Relaxed structures: Al2PAs

In Al2PAs, one P atom in 12 was replaced by Si or Ge. All runs used one cell of 48 atoms, in which the atoms and the lattice relaxed.

Al2PAs (C2/m), relaxed in HSE06:
{"group": "C2/m", "cell": {"a": 13.192, "b": 3.67, "c": 6.358, "beta": 118.42}, "sites": [["Al", "2a", 0, 0, 0], ["Al", "2d", 0, 0.5, 0.5], ["Al", "4i", 0.2482, 0.5, 0.7316], ["As", "4i", 0.127, 0.5, 0.9606], ["P", "4i", 0.1234, 0, 0.456]]}

Si substituting for P in Al2PAs (C2/m), 1 in 12, relaxed in r2SCAN:
48
Lattice="-6.6331 5.5328 0.0354 6.6331 5.5328 -0.0354 -0.4681 5.5328 -11.1751" pbc="T T T"
Al -0.446 9.227 -11.173
Al -0.446 12.904 -11.173
P -2.744 9.247 -9.997
Si 3.916 11.066 -10.004
P -2.744 12.884 -9.997
Al 2.16 9.182 -9.86
Al 2.16 12.95 -9.86
Al -4.489 11.066 -9.849
As 0.299 7.367 -9.539
As 0.328 11.066 -9.538
As 0.299 14.765 -9.539
Al -2.053 7.419 -8.352
Al 4.58 9.18 -8.387
Al -2.014 11.066 -8.378
As -4.36 7.398 -7.182
As 2.273 9.201 -7.218
As -4.327 11.066 -7.207
Al 0.447 7.357 -6.904
Al -6.186 9.241 -6.868
Al 0.465 11.066 -6.91
P -1.288 5.533 -6.736
P -1.274 9.222 -6.745
P -1.274 12.909 -6.745
Al 3.071 7.364 -5.596
Al -3.562 9.234 -5.56
Al 3.073 11.066 -5.596
P 0.804 3.708 -4.428
P 0.804 7.358 -4.428
P 0.794 11.066 -4.428
Al -0.935 5.533 -4.265
Al 5.707 7.393 -4.305
Al -0.927 9.205 -4.269
As 3.882 5.533 -3.951
As 3.862 9.218 -3.975
As -2.771 7.38 -3.94
Al 1.545 5.533 -2.793
Al -5.083 7.391 -2.784
Al 1.55 9.208 -2.819
As -0.764 1.872 -1.655
As -0.764 9.194 -1.655
As -0.781 5.533 -1.633
Al -2.61 3.69 -1.304
Al 4.042 5.533 -1.34
Al -2.61 7.376 -1.304
P 2.285 3.68 -1.188
P -4.347 5.533 -1.163
P 2.285 7.385 -1.188
Al 0.019 11.066 -0.079

Si substituting for P in Al2PAs (C2/m), 1 in 12, relaxed in PBEsol:
48
Lattice="-6.6556 5.484 -0.0098 6.6556 5.484 0.0098 -0.5457 5.484 -11.1778" pbc="T T T"
P -2.806 9.161 -10.013
Si 3.873 10.968 -9.973
P -2.806 12.775 -10.013
Al 2.101 9.095 -9.861
Al -4.553 10.968 -9.883
Al 2.101 12.841 -9.861
As 0.242 7.297 -9.528
As 0.276 10.968 -9.531
As 0.242 14.639 -9.528
Al -2.107 7.359 -8.354
Al -2.069 10.968 -8.386
Al 4.548 9.093 -8.344
As -4.43 7.33 -7.221
As 2.226 9.122 -7.211
As -4.401 10.968 -7.244
Al 0.394 7.291 -6.891
Al -6.262 9.161 -6.9
Al 0.416 10.968 -6.901
P -1.328 9.145 -6.753
P -1.328 12.791 -6.753
P -1.351 5.484 -6.748
Al 3.048 7.299 -5.574
Al -3.608 9.153 -5.583
Al 3.048 10.968 -5.575
P 0.785 3.676 -4.42
P 0.785 7.292 -4.42
P 0.78 10.968 -4.419
Al -0.962 5.484 -4.281
Al 5.707 7.325 -4.269
Al -0.948 9.127 -4.279
As -2.796 7.319 -3.955
As 3.878 5.484 -3.923
As 3.859 9.134 -3.945
Al 1.524 5.484 -2.787
Al -5.121 7.323 -2.82
Al 1.535 9.129 -2.81
As -0.796 1.848 -1.659
As -0.796 9.12 -1.659
As -0.807 5.484 -1.646
Al -2.64 3.652 -1.315
Al 4.014 5.484 -1.311
Al -2.64 7.316 -1.315
P 2.264 3.644 -1.178
P -4.37 5.484 -1.197
P 2.264 7.324 -1.178
Al 0.038 10.968 -0.083
Al 0.015 3.66 0
Al 0.015 7.308 0

Si substituting for P in Al2PAs (C2/m), 1 in 12, relaxed in HSE06:
48
Lattice="-6.6281 5.5246 0.0348 6.6281 5.5246 -0.0348 -0.4685 5.5246 -11.1443" pbc="T T T"
P -2.741 9.239 -9.968
Si 3.915 11.049 -9.967
P -2.741 12.86 -9.968
Al 2.158 9.154 -9.834
Al -4.484 11.049 -9.825
Al 2.158 12.944 -9.834
As 0.287 7.348 -9.512
As 0.339 11.049 -9.513
As 0.287 14.751 -9.512
Al 4.567 9.158 -8.357
Al -2.013 11.049 -8.353
Al -2.062 7.416 -8.322
As -4.369 7.391 -7.164
As 2.259 9.183 -7.199
As -4.325 11.049 -7.186
Al 0.441 7.341 -6.88
Al 0.46 11.049 -6.889
Al -6.187 9.233 -6.846
P -1.296 5.525 -6.72
P -1.276 9.207 -6.726
P -1.276 12.891 -6.726
Al 3.068 7.351 -5.579
Al 3.065 11.049 -5.58
Al -3.56 9.223 -5.544
P 0.806 3.705 -4.414
P 0.806 7.344 -4.414
P 0.793 11.049 -4.415
Al -0.934 5.525 -4.257
Al 5.705 7.386 -4.294
Al -0.923 9.188 -4.259
As 3.861 9.205 -3.967
As 3.888 5.525 -3.932
As -2.767 7.369 -3.932
Al 1.546 5.525 -2.786
Al -5.075 7.382 -2.78
Al 1.553 9.192 -2.815
As -0.76 1.875 -1.652
As -0.76 9.174 -1.652
As -0.783 5.525 -1.631
Al -2.607 3.686 -1.298
Al 4.042 5.525 -1.33
Al -2.607 7.364 -1.298
P 2.288 3.676 -1.185
P -4.342 5.525 -1.165
P 2.288 7.374 -1.185
Al 0.028 11.049 -0.099
Al 0.028 3.691 0.001
Al 0.028 7.359 0.001

Ge substituting for P in Al2PAs (C2/m), 1 in 12, relaxed in r2SCAN:
48
Lattice="-6.639 5.535 0.0289 6.639 5.535 -0.0289 -0.4793 5.535 -11.1843" pbc="T T T"
P -2.755 9.251 -10.005
Ge 3.898 11.07 -10.011
P -2.755 12.889 -10.005
Al 2.129 9.152 -9.86
Al -4.496 11.07 -9.855
Al 2.129 12.988 -9.86
As 0.276 7.36 -9.548
As 0.323 11.07 -9.546
As 0.276 14.781 -9.548
Al 4.576 9.164 -8.369
Al -2.019 11.07 -8.384
Al -2.063 7.441 -8.34
As -4.372 7.404 -7.191
As 2.267 9.201 -7.22
As -4.335 11.07 -7.214
Al 0.444 7.355 -6.906
Al -6.195 9.25 -6.877
Al 0.464 11.07 -6.917
P -1.298 5.535 -6.74
P -1.275 9.228 -6.747
P -1.275 12.912 -6.747
Al 3.069 7.369 -5.595
Al -3.57 9.236 -5.566
Al 3.07 11.07 -5.595
P 0.8 3.712 -4.431
P 0.8 7.359 -4.431
P 0.792 11.07 -4.431
Al -0.943 5.535 -4.271
Al 5.71 7.398 -4.299
Al -0.929 9.207 -4.27
As 3.882 5.535 -3.957
As 3.863 9.22 -3.975
As -2.776 7.385 -3.947
Al 1.535 5.535 -2.797
Al -5.088 7.398 -2.795
Al 1.551 9.208 -2.824
As -0.764 1.871 -1.657
As -0.764 9.199 -1.657
As -0.786 5.535 -1.635
Al 4.039 5.535 -1.368
Al -2.613 3.687 -1.309
Al -2.613 7.383 -1.309
P 2.285 3.679 -1.187
P -4.339 5.535 -1.169
P 2.285 7.391 -1.187
Al 0.05 11.07 -0.107
Al 0.019 3.697 -0.002
Al 0.019 7.373 -0.002

Ge substituting for P in Al2PAs (C2/m), 1 in 12, relaxed in PBEsol:
48
Lattice="-6.6618 5.491 -0.0201 6.6618 5.491 0.0201 -0.5634 5.491 -11.1794" pbc="T T T"
P -2.822 9.174 -10.013
Ge 3.842 10.982 -9.967
P -2.822 12.79 -10.013
Al 2.059 9.066 -9.856
Al -4.566 10.982 -9.881
Al 2.059 12.898 -9.856
As 0.21 7.294 -9.533
As 0.272 10.982 -9.534
As 0.21 14.67 -9.533
Al -2.077 10.982 -8.386
Al -2.12 7.391 -8.336
Al 4.542 9.082 -8.316
As -4.445 7.342 -7.227
As 2.217 9.131 -7.207
As -4.413 10.982 -7.247
Al 0.388 7.295 -6.89
Al -6.274 9.178 -6.91
Al 0.415 10.982 -6.904
P -1.363 5.491 -6.75
P -1.331 9.161 -6.749
P -1.331 12.803 -6.749
Al -3.617 5.491 -5.589
Al 3.042 7.312 -5.568
Al -3.62 9.161 -5.588
P 0.777 3.681 -4.417
P 0.777 7.301 -4.417
P 0.776 10.982 -4.417
Al -0.974 5.491 -4.285
Al 5.708 7.334 -4.254
Al -0.954 9.139 -4.274
As -2.802 7.33 -3.961
As 3.874 5.491 -3.93
As 3.86 9.143 -3.941
Al 1.511 5.491 -2.79
Al -5.126 7.334 -2.831
Al 1.536 9.139 -2.811
As -0.8 1.845 -1.654
As -0.8 9.137 -1.654
As -0.812 5.491 -1.646
Al -2.641 3.652 -1.322
Al 4.003 5.491 -1.341
Al -2.641 7.33 -1.322
P 2.262 3.644 -1.177
P -4.356 5.491 -1.206
P 2.262 7.338 -1.177
Al -6.585 5.491 -0.129
Al 0.011 3.667 -0.003
Al 0.011 7.315 -0.003

Ge substituting for P in Al2PAs (C2/m), 1 in 12, relaxed in HSE06:
48
Lattice="-6.6337 5.5307 0.0283 6.6337 5.5307 -0.0283 -0.4798 5.5307 -11.1476" pbc="T T T"
P -2.745 9.26 -9.966
Ge 3.878 11.061 -9.957
P -2.745 12.863 -9.966
Al 2.121 9.098 -9.826
Al -4.489 11.061 -9.82
Al 2.121 13.024 -9.826
As 0.241 7.332 -9.525
As 0.362 11.061 -9.522
As 0.241 14.791 -9.525
Al -2.082 7.449 -8.299
Al 4.551 9.143 -8.327
Al -2.016 11.061 -8.347
As -4.39 7.41 -7.169
As 2.243 9.182 -7.197
As -4.333 11.061 -7.185
Al 0.435 7.337 -6.88
Al -6.199 9.255 -6.852
Al 0.462 11.061 -6.894
P -1.314 5.531 -6.718
P -1.277 9.221 -6.723
P -1.277 12.902 -6.723
Al 3.063 7.361 -5.572
Al 3.061 11.061 -5.574
Al -3.57 9.231 -5.544
P 0.802 3.713 -4.414
P 0.802 7.349 -4.414
P 0.791 11.061 -4.416
Al -0.943 5.531 -4.26
Al 5.708 7.397 -4.283
Al -0.926 9.195 -4.255
As 3.863 9.214 -3.967
As 3.891 5.531 -3.931
As -2.77 7.378 -3.939
Al 1.536 5.531 -2.791
Al -5.075 7.395 -2.794
Al 1.559 9.197 -2.822
As -0.757 1.879 -1.654
As -0.757 9.183 -1.654
As -0.782 5.531 -1.634
Al 4.036 5.531 -1.353
Al -2.605 3.687 -1.305
Al -2.605 7.374 -1.305
P 2.294 3.673 -1.182
P -4.32 5.531 -1.174
P 2.294 7.388 -1.182
Al 0.078 11.061 -0.154
Al 0.031 3.7 -0.007
Al 0.031 7.361 -0.007
